TiTa2NbC4 (Cm)

The starting structure is that of TaC (Fm-3m), with 1/4 of the Ta replaced by Nb and 1/4 of the Ta replaced by Ti in one ordered arrangement.

How was it computed?
Structure relaxed by PBEsol in the program GPAW. Relaxed separately: the machine-learned potential SevenNet-l3i5.

Computing times, on virtual CPUs of a shared server
Method | k-points | One run
PBEsol (GPAW) | 12×12×7 | 2.7 min on 8 CPUs
SevenNet-l3i5 | n/a | under 1 s on 1 CPU
One run is the wall time to compute the 8-atom cell from scratch, at fixed geometry with those k-points, plus any analysis of its bands, orbitals and charges, which differs between methods.

The density of states is a broadened average over interpolated bands, and can be 20% or more from the value at the Fermi level itself. The formation energy's elemental references include diamond-cubic C.

What does the calculation predict?
Method | Formation energy (eV/atom) | Volume per atom (Å³) | Bulk modulus (GPa) | Density of states at E_F (states/eV per atom)
PBEsol | −0.764 | 10.73 | n/a | 0.31
SevenNet-l3i5 | −0.717 | 11.04 | 298 | n/a

It has no band gap in PBEsol.

What is known of its stability?
At 0 K, SevenNet-l3i5 finds no imaginary vibration in a supercell of 64 atoms.

Where are the atoms?
The crystal is monoclinic (Cm). Its primitive cell in JSON:
{"lattice_angstrom": [[0.901, -5.0954, -1.5602], [0.901, -5.0954, 1.5602], [-5.4007, -0.0001, 0.0]], "species": ["C", "C", "C", "C", "Ti", "Nb", "Ta", "Ta"], "fractional": [[0.8735, 0.8735, 0.6229], [0.3732, 0.3732, 0.1256], [0.626, 0.626, 0.8791], [0.1274, 0.1274, 0.3725], [0.7504, 0.7504, 0.2506], [0.4985, 0.4985, 0.4973], [0.0014, 0.0014, 0.003], [0.2495, 0.2495, 0.7491]]}